Relaxed structures from a DFT study of interstitial Ag in Si3N4 (P63/m)

They can include metastable forms and reference structures, such as a clean host or a free molecule. Learned potentials proposed many of the starting structures, and made any amorphous part.

A periodic cell (AgN96Si72, charge +1), relaxed in r2SCAN:
169
Lattice="0 13.1731 0 11.4083 6.5866 0 -3.8028 6.5866 -11.6244" pbc="T T T"
N -2.432 8.55 -10.899
N 1.017 11.001 -10.899
N 3.803 10.976 -10.901
Si -2.212 11.654 -10.896
Si 5.39 11.65 -10.888
Si 2.421 12.017 -10.896
N -2.389 13.378 -10.899
N 5.219 13.379 -10.899
N 1.372 15.14 -10.899
Si -0.209 15.848 -10.896
Si 7.394 15.853 -10.888
N -2.788 17.59 -10.899
N 0.001 17.565 -10.901
N 4.823 17.579 -10.895
N 7.604 17.565 -10.901
Si 1.594 18.243 -10.894
Si -1.377 18.603 -10.888
Si 6.221 18.605 -10.894
N 1.404 19.966 -10.894
N 5.181 21.734 -10.894
Si 3.594 22.431 -10.894
N -1.413 6.379 -9.442
Si -1.591 8.104 -9.438
N -0.002 8.783 -9.447
N 2.784 8.763 -9.443
Si 0.208 10.5 -9.446
N -1.378 11.2 -9.446
N 6.231 11.207 -9.442
N 2.397 12.966 -9.446
Si -2.419 14.329 -9.446
Si 5.185 14.329 -9.438
Si 2.21 14.69 -9.446
N 6.59 15.346 -9.442
N -1.019 15.352 -9.446
N 3.803 15.366 -9.447
Si 4.012 17.084 -9.441
N 2.428 17.789 -9.444
N 6.196 19.554 -9.444
Si 1.381 20.916 -9.441
Si 6.015 21.278 -9.441
N 7.607 21.956 -9.447
Si 7.814 23.672 -9.438
Si -1.383 5.43 -7.987
N -2.427 8.556 -7.989
Si 3.594 9.261 -7.991
N 1.016 10.998 -7.994
N 3.804 10.978 -7.991
Si -2.213 11.655 -7.994
Si 5.394 11.655 -7.987
Si 2.421 12.016 -7.994
N -2.391 13.38 -7.993
N 5.212 13.38 -7.989
N 1.375 15.141 -7.994
Si -0.209 15.849 -7.994
Si 7.397 15.847 -7.987
N -0.001 17.565 -7.991
N 4.821 17.582 -7.99
N 7.605 17.563 -7.991
Si 1.591 18.242 -7.991
Si 6.223 18.603 -7.991
N 1.409 19.966 -7.989
N 5.179 21.73 -7.989
N 8.623 24.169 -7.989
N -1.409 6.381 -6.536
Si 1.383 7.743 -6.538
Si -1.59 8.106 -6.537
N 0.001 8.784 -6.535
N 2.784 8.765 -6.537
Si 0.208 10.5 -6.544
Si 7.815 10.497 -6.537
N -1.376 11.205 -6.54
N 6.23 11.203 -6.535
N 2.392 12.965 -6.54
Si 5.184 14.329 -6.537
Si 2.211 14.69 -6.544
N -1.016 15.349 -6.54
N 6.587 15.349 -6.535
N 3.8 15.368 -6.535
Si 4.011 17.086 -6.538
N 2.425 17.788 -6.538
N 6.198 19.552 -6.538
Si 8.989 20.916 -6.544
Si 6.014 21.277 -6.538
N 7.606 21.953 -6.535
N -0.001 4.392 -5.08
Si 1.591 5.068 -5.088
Si -1.385 5.432 -5.085
N 1.413 6.792 -5.084
N 5.175 8.554 -5.084
Si 3.593 9.261 -5.088
N 1.014 11.004 -5.085
N 3.804 10.978 -5.08
N 8.626 10.992 -5.084
Si 5.396 11.656 -5.085
Si 2.426 12.016 -5.093
N 5.207 13.379 -5.084
N 1.371 15.136 -5.084
N 8.983 15.148 -5.084
Si 7.396 15.845 -5.085
Si -0.211 15.853 -5.093
N 4.82 17.587 -5.085
N 7.605 17.563 -5.08
Si 9.193 18.238 -5.093
Si 6.224 18.603 -5.088
N 9.023 19.966 -5.084
N -1.027 2.184 -3.629
N 2.422 4.609 -3.632
N 6.205 6.379 -3.632
Si 1.389 7.738 -3.634
Si 6.007 8.102 -3.634
N 0.001 8.773 -3.628
N 2.781 8.771 -3.632
N 7.597 8.785 -3.628
Si 0.213 10.473 -3.648
Si 7.817 10.503 -3.633
N 6.237 11.208 -3.632
N 2.404 12.97 -3.629
N 9.99 12.97 -3.632
Si 5.188 14.324 -3.633
Si 2.231 14.707 -3.648
Si 9.811 14.691 -3.633
N 6.588 15.34 -3.632
N 3.81 15.374 -3.628
Si 4.012 17.093 -3.634
N 10.03 17.779 -3.629
Si 8.964 20.925 -3.648
Si -0.231 2.736 -2.18
N 0.001 4.422 -2.178
Si 1.602 5.079 -2.18
Si 6.208 5.434 -2.18
N 1.423 6.796 -2.18
N 5.174 8.543 -2.18
Si 3.598 9.246 -2.179
N 1.023 11.009 -2.179
N 3.829 10.961 -2.178
N 8.63 10.991 -2.177
Si 5.415 11.655 -2.177
Si 2.485 12.005 -2.18
Si 10.015 12.034 -2.177
N 5.204 13.377 -2.177
N 1.362 15.141 -2.179
N 8.983 15.151 -2.177
Si 7.387 15.829 -2.177
N 7.578 17.549 -2.178
N 4.811 17.593 -2.18
Si 9.154 18.192 -2.18
N 9.024 19.955 -2.178
Ag 0 13.173 -2.142
Si 4.013 3.921 -0.726
N 2.422 4.609 -0.727
N 6.205 6.379 -0.727
Si 1.389 7.737 -0.725
Si 8.962 7.753 -0.709
Si 6.006 8.101 -0.726
N 0.002 8.771 -0.73
N 2.781 8.771 -0.726
N 7.595 8.786 -0.73
N 10.382 8.77 -0.729
Si 0.213 10.471 -0.71
Si 7.817 10.504 -0.722
N 6.237 11.209 -0.722
N 2.403 12.97 -0.729
N 9.99 12.97 -0.722
Si 5.188 14.324 -0.721
Si 2.233 14.708 -0.71
Si 9.811 14.691 -0.721
N 6.589 15.34 -0.722
N 3.811 15.375 -0.73
N 10.031 17.779 -0.729

A periodic cell (AgN96Si72, charge -1), relaxed in r2SCAN:
169
Lattice="0 13.1731 0 11.4083 6.5866 0 -3.8028 6.5866 -11.6244" pbc="T T T"
N -2.435 8.549 -10.885
N 1.004 11.016 -10.89
N 3.81 10.983 -10.88
Si -2.213 11.65 -10.895
Si 5.403 11.652 -10.891
Si 2.422 12.013 -10.895
N -2.372 13.376 -10.89
N 5.217 13.372 -10.885
N 1.364 15.118 -10.891
Si -0.21 15.845 -10.896
Si 7.391 15.835 -10.892
N 7.607 17.549 -10.885
N -2.785 17.585 -10.884
N -0.012 17.563 -10.882
N 4.826 17.582 -10.905
Si 1.584 18.221 -10.898
Si -1.389 18.606 -10.891
Si 6.239 18.603 -10.899
N 1.406 19.955 -10.904
N 5.171 21.73 -10.907
Si 3.579 22.446 -10.898
Si 6.005 21.274 -9.451
N -1.411 6.38 -9.435
Si -1.59 8.103 -9.44
N 0.003 8.778 -9.442
N 2.784 8.758 -9.44
Si 0.208 10.497 -9.444
N -1.38 11.194 -9.44
N 6.233 11.199 -9.435
N 2.399 12.964 -9.44
Si -2.42 14.324 -9.443
Si 5.181 14.327 -9.44
Si 2.209 14.686 -9.443
N -1.022 15.35 -9.44
N 6.583 15.344 -9.436
N 3.799 15.369 -9.443
Si 4.014 17.087 -9.45
N 2.427 17.787 -9.441
N 6.194 19.55 -9.443
Si 1.385 20.907 -9.45
N 7.601 21.947 -9.442
Si 7.814 23.664 -9.44
Si -1.384 5.428 -7.987
N -2.429 8.552 -7.987
Si 3.591 9.258 -7.991
N 1.018 10.993 -7.99
N 3.803 10.974 -7.988
Si -2.214 11.649 -7.991
Si 5.394 11.651 -7.987
Si 2.421 12.013 -7.99
N -2.395 13.375 -7.99
N 5.212 13.376 -7.987
N 1.373 15.14 -7.99
Si -0.211 15.846 -7.991
Si 7.395 15.843 -7.988
N -0.002 17.562 -7.989
N 4.818 17.584 -7.994
N 7.603 17.559 -7.99
Si 1.59 18.236 -7.992
Si 6.223 18.6 -7.993
N 1.412 19.961 -7.993
N 5.174 21.723 -7.994
N 8.622 24.166 -7.987
N -1.415 6.377 -6.536
Si 1.383 7.738 -6.54
Si -1.599 8.101 -6.53
N -0.004 8.774 -6.54
N 2.782 8.762 -6.54
Si 0.208 10.491 -6.539
Si 7.816 10.5 -6.531
N -1.374 11.198 -6.543
N 6.231 11.203 -6.537
N 2.392 12.966 -6.542
Si 5.186 14.32 -6.531
Si 2.213 14.689 -6.538
N -1.022 15.345 -6.542
N 6.588 15.342 -6.539
N 3.806 15.365 -6.54
Si 4.01 17.084 -6.54
N 2.423 17.781 -6.542
N 6.2 19.55 -6.543
Si 8.983 20.913 -6.538
Si 6.011 21.272 -6.54
N 7.602 21.955 -6.539
N 0 4.379 -5.093
Si 1.589 5.063 -5.087
Si -1.369 5.431 -5.079
N 1.429 6.789 -5.092
N 5.168 8.534 -5.091
Si 3.594 9.259 -5.086
N 1.018 10.998 -5.095
N 3.793 10.976 -5.095
N 8.629 10.994 -5.076
Si 5.389 11.637 -5.08
Si 2.415 12.019 -5.087
N 5.207 13.369 -5.076
N 1.368 15.136 -5.094
N 8.975 15.144 -5.074
Si -0.214 15.837 -5.086
Si 7.382 15.856 -5.08
N 4.808 17.6 -5.093
N 7.612 17.567 -5.098
Si 9.204 18.238 -5.087
Si 6.225 18.599 -5.087
N 9.019 19.959 -5.094
N 0.036 8.792 -3.652
N 6.197 11.103 -3.65
N 3.77 15.388 -3.652
N 6.509 15.43 -3.656
N 2.416 4.622 -3.633
N 6.196 6.361 -3.632
Si 1.401 7.739 -3.635
Si 6.005 8.083 -3.634
N 7.601 8.741 -3.648
N 2.799 8.763 -3.632
Si 0.222 10.509 -3.632
Si 7.819 10.451 -3.633
N 2.368 12.967 -3.64
N 10.098 12.983 -3.648
Si 5.141 14.342 -3.632
Si 2.192 14.691 -3.632
Si 9.853 14.716 -3.632
N -1.014 15.325 -3.638
Si 4.003 17.096 -3.635
N 10.048 17.802 -3.64
Si 8.992 20.891 -3.63
Si -0.231 2.687 -2.177
N -0.013 4.4 -2.179
N 4.796 4.426 -2.18
Si 1.577 5.071 -2.179
Si 6.229 5.403 -2.179
N 1.434 6.798 -2.179
N 5.173 8.524 -2.179
Si 3.609 9.269 -2.179
N 8.714 10.802 -2.179
N 1.032 11.004 -2.178
N 3.825 10.98 -2.179
Si 5.438 11.683 -2.175
Si 2.449 12.024 -2.177
Si 9.991 12.035 -2.176
N 4.967 13.396 -2.179
N 1.357 15.143 -2.177
N 9.122 15.336 -2.18
Si 7.396 15.77 -2.175
N 7.598 17.528 -2.179
Si 9.187 18.2 -2.177
N 9.016 19.939 -2.177
Ag 7.605 13.172 -2.136
Si 4.004 3.921 -0.724
N 2.416 4.62 -0.725
N 6.196 6.361 -0.727
Si 1.399 7.739 -0.724
Si 8.993 7.718 -0.724
Si 6.006 8.085 -0.725
N 7.602 8.741 -0.709
N 10.395 8.738 -0.717
N 0.035 8.793 -0.705
N 2.798 8.763 -0.726
Si 0.222 10.509 -0.723
Si 7.817 10.453 -0.723
N 6.188 11.086 -0.701
N 2.368 12.966 -0.715
N 10.117 12.983 -0.704
Si 5.144 14.343 -0.724
Si 2.192 14.691 -0.723
Si 9.852 14.714 -0.725
N 3.77 15.386 -0.705
N 6.498 15.449 -0.695
N 10.048 17.803 -0.715

A periodic cell (AgN96Si72, charge -3), relaxed in r2SCAN:
169
Lattice="0 13.1731 0 11.4083 6.5866 0 -3.8028 6.5866 -11.6244" pbc="T T T"
N 1.454 19.983 -11.003
N -2.441 8.572 -10.879
N 1.008 11.023 -10.892
Si -2.22 11.643 -10.9
Si 5.424 11.668 -10.881
Si 2.429 12.012 -10.891
N -2.432 13.364 -10.883
N 5.243 13.39 -10.87
N 1.358 15.11 -10.89
Si -0.217 15.845 -10.907
Si 7.391 15.843 -10.889
N -2.788 17.537 -10.869
N -0.029 17.566 -10.887
N 4.804 17.579 -10.905
N 7.589 17.563 -10.899
Si 1.569 18.264 -10.935
Si -1.421 18.601 -10.891
Si 6.206 18.6 -10.905
N 5.185 21.738 -10.887
Si 3.604 22.48 -10.878
N 3.837 11.019 -10.839
Si -1.588 8.104 -9.45
N 0.005 8.771 -9.456
Si 0.211 10.486 -9.456
Si 3.986 17.09 -9.452
N 2.405 17.788 -9.459
Si 1.401 20.902 -9.55
N -1.439 6.375 -9.425
N 2.79 8.776 -9.439
N -1.379 11.198 -9.444
N 6.238 11.211 -9.417
N 2.395 12.967 -9.436
Si -2.426 14.321 -9.44
Si 5.179 14.332 -9.408
Si 2.201 14.687 -9.442
N -1.022 15.338 -9.443
N 3.792 15.369 -9.44
N 6.575 15.358 -9.435
N 6.176 19.546 -9.449
Si 6.004 21.271 -9.441
N 7.596 21.938 -9.42
Si 7.808 23.655 -9.43
Si -1.398 5.425 -7.984
N -2.429 8.559 -7.993
Si 3.584 9.261 -7.988
N 1.018 10.985 -8
N 3.801 10.978 -7.976
Si -2.212 11.649 -7.991
Si 5.389 11.668 -7.966
Si 2.416 12.014 -7.988
N -2.395 13.376 -7.983
N 1.371 15.144 -7.989
Si -0.213 15.848 -7.994
Si 7.392 15.845 -7.989
N -0.011 17.566 -7.988
N 4.806 17.585 -7.999
N 7.602 17.564 -8.006
Si 1.583 18.25 -8.013
Si 6.214 18.596 -7.997
N 1.412 19.972 -8.041
N 5.171 21.726 -7.989
N 8.614 24.154 -7.972
N 5.215 13.392 -7.946
Si 1.378 7.732 -6.576
N -0.007 8.766 -6.564
N 2.414 17.788 -6.554
N 6.198 19.551 -6.553
N -1.435 6.372 -6.531
Si -1.598 8.1 -6.542
N 2.78 8.752 -6.539
Si 0.212 10.478 -6.545
Si 7.79 10.502 -6.52
N -1.362 11.204 -6.546
N 6.213 11.208 -6.519
N 2.368 12.965 -6.548
Si 2.212 14.692 -6.53
N -1.029 15.356 -6.544
N 3.806 15.363 -6.535
N 6.592 15.367 -6.542
Si 4.003 17.079 -6.538
Si 8.983 20.919 -6.533
Si 6.002 21.272 -6.536
N 7.595 21.953 -6.528
Si 5.201 14.32 -6.435
N -0.019 4.392 -5.085
Si 1.58 5.061 -5.096
Si -1.401 5.428 -5.076
N 1.369 6.78 -5.119
N 5.161 8.526 -5.09
Si 3.584 9.26 -5.076
N 1.018 10.951 -5.104
N 3.776 10.981 -5.087
N 8.608 10.989 -5.069
Si 2.384 12.017 -5.084
N 1.362 15.162 -5.1
N 8.99 15.154 -5.094
Si -0.214 15.846 -5.087
Si 7.409 15.892 -5.102
N 4.807 17.611 -5.102
N 7.64 17.605 -5.141
Si 9.229 18.25 -5.083
Si 6.231 18.597 -5.096
N 9.048 19.973 -5.084
Si 5.372 11.683 -5.043
N 5.257 13.401 -4.979
Si 1.356 7.72 -3.653
N 2.787 8.671 -3.653
N 6.16 11.025 -3.661
N 2.236 12.962 -3.688
N 3.764 15.382 -3.663
N 6.568 15.539 -3.699
N -1.017 2.177 -3.633
N 2.425 4.638 -3.645
N 6.214 6.363 -3.647
Si 6.01 8.08 -3.637
N 7.61 8.738 -3.633
N 0.002 8.786 -3.639
Si 0.262 10.517 -3.595
Si 7.781 10.453 -3.631
N 9.992 12.973 -3.624
Si 2.21 14.68 -3.639
Si 9.817 14.722 -3.632
Si 4.011 17.063 -3.639
N 10.061 17.797 -3.63
Si 9.006 20.903 -3.621
Si 5.212 14.371 -3.293
Si -0.203 2.664 -2.175
N -0.003 4.385 -2.179
N 4.804 4.438 -2.184
Si 1.593 5.061 -2.184
Si 6.227 5.427 -2.18
N 1.372 6.781 -2.187
N 5.166 8.439 -2.179
Si 3.579 9.14 -2.179
N 3.808 10.781 -2.175
N 8.652 10.898 -2.176
N 1.092 11 -2.174
Si 5.362 11.645 -2.177
Si 10.022 11.998 -2.178
Si 2.709 12.127 -2.177
N 4.326 13.049 -2.184
Ag 7.383 13.213 -2.165
N 1.365 15.144 -2.176
N 8.992 15.207 -2.178
Si 7.322 15.883 -2.179
N 7.628 17.603 -2.179
Si 9.219 18.236 -2.172
N 9.055 19.964 -2.168
Si 5.22 14.367 -1.067
Si 0.26 10.518 -0.755
Si 4.015 3.886 -0.729
N 2.427 4.636 -0.725
N 6.215 6.364 -0.715
Si 1.355 7.72 -0.723
Si 9.005 7.73 -0.713
Si 6.011 8.082 -0.72
N 2.787 8.669 -0.706
N 7.611 8.74 -0.716
N 0.001 8.786 -0.72
N 10.391 8.763 -0.717
Si 7.78 10.454 -0.719
N 6.155 11.016 -0.693
N 2.241 12.96 -0.663
N 9.995 12.973 -0.731
Si 2.213 14.679 -0.716
Si 9.816 14.721 -0.725
N 3.768 15.378 -0.698
N 6.566 15.544 -0.658
N 10.059 17.799 -0.712

A periodic cell (AgN96Si72, charge -2, atomic moments summing to 0.5 μB), relaxed in r2SCAN:
169
Lattice="0 13.1731 0 11.4083 6.5866 0 -3.8028 6.5866 -11.6244" pbc="T T T"
N -2.258 13.375 -10.963
N -2.431 8.548 -10.903
N 1.017 10.987 -10.907
N 3.799 11.005 -10.905
Si -2.217 11.655 -10.914
Si 5.399 11.668 -10.906
Si 2.406 12.021 -10.912
N 5.201 13.384 -10.909
N 1.352 15.128 -10.91
Si -0.255 15.821 -10.873
Si 7.385 15.871 -10.898
N 4.864 17.4 -10.942
N -0.002 17.552 -10.899
N 7.615 17.566 -10.905
N -2.784 17.663 -10.918
Si 1.59 18.205 -10.903
Si -1.356 18.622 -10.903
N 1.423 19.953 -10.892
N 5.242 21.87 -10.92
Si 3.622 22.468 -10.908
Si 6.186 18.627 -10.644
Si 0.197 10.507 -9.451
N -1.376 11.197 -9.45
N 2.359 12.956 -9.455
Si -2.669 14.213 -9.451
Si 2.186 14.68 -9.452
N -1.088 15.329 -9.45
Ag 4.044 19.719 -9.452
N -1.378 6.392 -9.441
Si -1.603 8.113 -9.443
N -0.005 8.786 -9.448
N 2.78 8.798 -9.449
N 6.24 11.291 -9.447
Si 5.187 14.32 -9.445
N 3.78 15.314 -9.447
N 6.599 15.322 -9.443
Si 4.066 17.021 -9.448
N 2.425 17.73 -9.448
N 7.029 19.85 -9.445
Si 1.365 20.925 -9.447
Si 6.074 21.326 -9.448
N 7.622 22.129 -9.449
Si 7.837 23.785 -9.446
Si 6.19 18.625 -8.248
Si -1.356 5.449 -7.976
N -2.429 8.547 -7.981
Si 3.623 9.296 -7.99
N 1.017 10.987 -7.996
N 3.799 11.007 -7.995
N 8.624 11.075 -7.973
Si -2.214 11.655 -7.985
Si 5.4 11.668 -7.988
Si 2.405 12.021 -8
N 5.202 13.385 -7.98
N 1.351 15.13 -7.996
Si -0.257 15.822 -8.026
Si 7.387 15.869 -7.989
N 4.864 17.401 -7.953
N -0.002 17.553 -7.993
N 7.617 17.564 -7.986
Si 1.59 18.204 -7.993
N 1.425 19.952 -8.003
N 5.241 21.866 -7.976
N -2.256 13.375 -7.94
N 2.804 8.762 -6.554
N 6.152 19.539 -6.627
Si 6.038 21.262 -6.566
N -1.373 6.39 -6.514
Si 1.402 7.739 -6.549
Si -1.583 8.11 -6.532
N 0.018 8.773 -6.544
Si 0.213 10.491 -6.541
Si 7.828 10.498 -6.544
N -1.369 11.174 -6.529
N 6.245 11.218 -6.534
N 2.368 12.955 -6.541
Si 5.182 14.327 -6.531
Si 2.187 14.678 -6.543
N 3.777 15.328 -6.502
N 6.598 15.325 -6.526
N -1.017 15.382 -6.524
Si 4.016 17.038 -6.536
N 2.432 17.775 -6.54
Si 9.024 20.909 -6.538
N 7.633 21.949 -6.541
Si 6.212 18.603 -5.17
N 0.013 4.403 -5.07
Si 1.606 5.067 -5.089
Si -1.373 5.436 -5.057
N 1.436 6.794 -5.096
N 5.196 8.552 -5.101
Si 3.617 9.255 -5.098
N 1.028 10.986 -5.087
N 3.811 10.976 -5.095
N 8.632 11.004 -5.084
Si 5.406 11.652 -5.085
Si 2.424 12.011 -5.09
N 5.216 13.373 -5.076
N 1.367 15.139 -5.083
N 8.993 15.14 -5.073
Si 7.404 15.847 -5.088
Si -0.209 15.863 -5.083
N 4.82 17.561 -5.09
N 7.606 17.565 -5.096
Si 9.2 18.235 -5.091
N 9.038 19.962 -5.077
N 6.194 6.365 -3.676
Si 6.023 8.09 -3.652
N -1.016 2.181 -3.631
N 2.433 4.608 -3.636
Si 1.399 7.742 -3.643
N 0.012 8.777 -3.638
N 2.795 8.77 -3.649
N 7.612 8.777 -3.644
Si 0.216 10.494 -3.634
Si 7.829 10.494 -3.634
N 6.242 11.199 -3.634
N 2.398 12.966 -3.639
N 10.002 12.958 -3.592
Si 5.196 14.328 -3.63
Si 2.214 14.691 -3.638
Si 9.828 14.681 -3.619
N 6.602 15.342 -3.628
N 3.809 15.361 -3.625
Si 4.019 17.079 -3.639
N 10.039 17.78 -3.635
Si 8.995 20.911 -3.634
Si -0.21 2.679 -2.174
N -0.001 4.395 -2.168
Si 1.592 5.063 -2.181
Si 6.228 5.423 -2.214
N 1.436 6.791 -2.201
N 5.176 8.546 -2.202
Si 3.604 9.271 -2.193
N 1.026 11.003 -2.184
N 3.816 10.987 -2.196
N 8.625 10.979 -2.179
Si 5.409 11.654 -2.182
Si 2.431 12.021 -2.183
N 5.234 13.379 -2.177
N 1.379 15.143 -2.186
N 9.003 15.143 -2.171
Si 7.419 15.838 -2.178
N 4.831 17.57 -2.189
N 7.613 17.558 -2.185
Si 9.206 18.237 -2.184
N 9.018 19.958 -2.186
Si 10.014 12.022 -2.099
N 6.172 6.363 -0.751
N 7.58 8.74 -0.769
N 2.789 8.797 -0.754
Si 4.016 3.904 -0.736
N 2.435 4.59 -0.745
Si 1.421 7.738 -0.739
Si 8.984 7.739 -0.734
Si 5.991 8.086 -0.74
N 10.398 8.74 -0.735
N 0.03 8.778 -0.736
Si 7.82 10.45 -0.735
Si 0.22 10.501 -0.723
N 6.236 11.19 -0.732
N 2.429 12.98 -0.738
Si 5.203 14.324 -0.724
Si 2.216 14.701 -0.728
Si 9.842 14.678 -0.705
N 6.608 15.343 -0.721
N 3.819 15.358 -0.726
N 10.046 17.805 -0.734
N 9.957 12.956 -0.641

A periodic cell (AgN96Si72, atomic moments summing to 0.6 μB), relaxed in r2SCAN:
169
Lattice="0 13.1731 0 11.4083 6.5866 0 -3.8028 6.5866 -11.6244" pbc="T T T"
N -2.43 8.556 -10.903
N 1.018 11.001 -10.893
N 3.798 10.979 -10.893
Si 5.39 11.645 -10.895
Si -2.207 11.655 -10.895
Si 2.418 12.02 -10.895
N -2.389 13.377 -10.892
N 5.214 13.377 -10.903
N 1.371 15.14 -10.893
Si -0.211 15.843 -10.895
Si 7.39 15.855 -10.895
N -2.783 17.586 -10.903
N 0.001 17.559 -10.893
N 4.817 17.59 -10.893
N 7.61 17.567 -10.894
Si 1.592 18.24 -10.895
Si -1.372 18.605 -10.895
Si 6.224 18.603 -10.895
N 1.418 19.965 -10.893
N 5.174 21.723 -10.893
Si 3.594 22.434 -10.895
N -1.412 6.379 -9.443
Si -1.594 8.104 -9.445
N -0.002 8.78 -9.445
N 2.783 8.765 -9.443
Si 0.209 10.497 -9.444
N -1.375 11.201 -9.442
N 6.231 11.206 -9.443
N 2.395 12.968 -9.442
Si -2.422 14.33 -9.444
Si 5.187 14.326 -9.445
Si 2.213 14.692 -9.444
N -1.02 15.349 -9.442
N 6.59 15.346 -9.443
N 3.806 15.367 -9.445
Si 4.012 17.085 -9.443
N 2.426 17.786 -9.443
N 6.2 19.554 -9.443
Si 1.383 20.915 -9.443
Si 6.014 21.277 -9.443
N 7.605 21.958 -9.445
Si 7.816 23.674 -9.445
Si -1.382 5.43 -7.991
N -2.428 8.554 -7.992
Si 3.594 9.262 -7.992
N 1.017 10.998 -7.992
N 3.803 10.978 -7.991
Si -2.211 11.655 -7.992
Si 5.394 11.654 -7.991
Si 2.42 12.016 -7.992
N -2.392 13.379 -7.992
N 5.214 13.379 -7.992
N 1.375 15.141 -7.992
Si -0.209 15.847 -7.992
Si 7.397 15.848 -7.991
N -0.001 17.563 -7.991
N 4.822 17.583 -7.991
N 7.607 17.563 -7.991
Si 1.591 18.24 -7.992
Si 6.225 18.603 -7.992
N 1.409 19.965 -7.991
N 5.178 21.73 -7.991
N 8.623 24.171 -7.992
N -1.406 6.38 -6.541
Si 1.381 7.743 -6.54
Si -1.591 8.104 -6.54
N 0 8.784 -6.539
N 2.784 8.762 -6.542
Si 0.21 10.501 -6.539
Si 7.815 10.498 -6.54
N -1.374 11.205 -6.54
N 6.229 11.2 -6.54
N 2.391 12.966 -6.54
Si 5.185 14.329 -6.54
Si 2.208 14.69 -6.539
N -1.016 15.347 -6.54
N 3.801 15.366 -6.539
N 6.586 15.351 -6.54
Si 4.012 17.083 -6.54
N 2.428 17.788 -6.542
N 6.197 19.554 -6.542
Si 8.99 20.913 -6.539
Si 6.016 21.278 -6.54
N 7.609 21.954 -6.539
N 0.004 4.395 -5.089
Si 1.596 5.069 -5.089
Si -1.381 5.431 -5.088
N 1.414 6.791 -5.091
N 5.175 8.554 -5.091
Si 3.592 9.256 -5.089
N 1.019 10.999 -5.081
N 3.804 10.972 -5.088
N 8.621 11.004 -5.09
Si 5.394 11.654 -5.088
Si 2.43 12.017 -5.088
N 5.22 13.378 -5.09
N 1.373 15.143 -5.081
N 8.976 15.136 -5.09
Si 7.396 15.847 -5.088
Si -0.215 15.855 -5.088
N 4.821 17.588 -5.091
N 7.601 17.565 -5.089
Si 9.193 18.232 -5.088
Si 6.22 18.607 -5.089
N 9.017 19.963 -5.081
N -1.057 2.222 -3.639
N 2.433 4.623 -3.637
N 6.187 6.381 -3.637
Si 1.388 7.731 -3.635
Si 6.002 8.105 -3.635
N -0.003 8.758 -3.642
N 2.788 8.754 -3.637
N 7.587 8.796 -3.642
Si 0.215 10.462 -3.64
Si 7.812 10.509 -3.636
N 6.23 11.211 -3.635
N 2.453 12.977 -3.639
N 9.991 12.962 -3.635
Si 5.196 14.325 -3.636
Si 2.24 14.714 -3.64
Si 9.809 14.683 -3.636
N 6.595 15.344 -3.635
N 3.825 15.377 -3.642
Si 4.019 17.095 -3.635
N 10.012 17.732 -3.639
Si 8.954 20.929 -3.64
Si -0.218 2.692 -2.179
N -0.002 4.403 -2.179
Si 1.595 5.063 -2.18
Si 6.226 5.436 -2.179
N 1.419 6.788 -2.18
N 8.886 6.794 -2.18
N 5.17 8.55 -2.18
Si 3.587 9.26 -2.179
N 1.081 10.884 -2.18
N 3.815 10.973 -2.179
N 8.615 11.005 -2.18
Si 5.4 11.658 -2.179
Si 2.441 12.016 -2.179
Si 10.02 12.02 -2.18
Ag 0 13.172 -2.163
N 5.223 13.382 -2.18
N 8.979 15.132 -2.18
N 1.441 15.253 -2.18
Si 7.396 15.84 -2.179
N 4.82 17.593 -2.18
N 7.596 17.555 -2.179
Si 9.185 18.224 -2.179
Si 4.019 3.922 -0.725
N 2.433 4.623 -0.722
N 6.187 6.381 -0.722
Si 1.388 7.731 -0.725
Si 8.953 7.756 -0.72
Si 6.001 8.105 -0.725
N -0.002 8.757 -0.718
N 2.788 8.754 -0.722
N 7.585 8.796 -0.718
N 10.349 8.811 -0.72
Si 0.215 10.462 -0.72
Si 7.812 10.508 -0.723
N 6.23 11.211 -0.724
N 2.457 12.977 -0.72
N 9.992 12.962 -0.724
Si 5.195 14.326 -0.723
Si 2.24 14.714 -0.72
Si 9.81 14.683 -0.723
N 6.595 15.345 -0.724
N 3.825 15.378 -0.718
N 10.011 17.73 -0.72
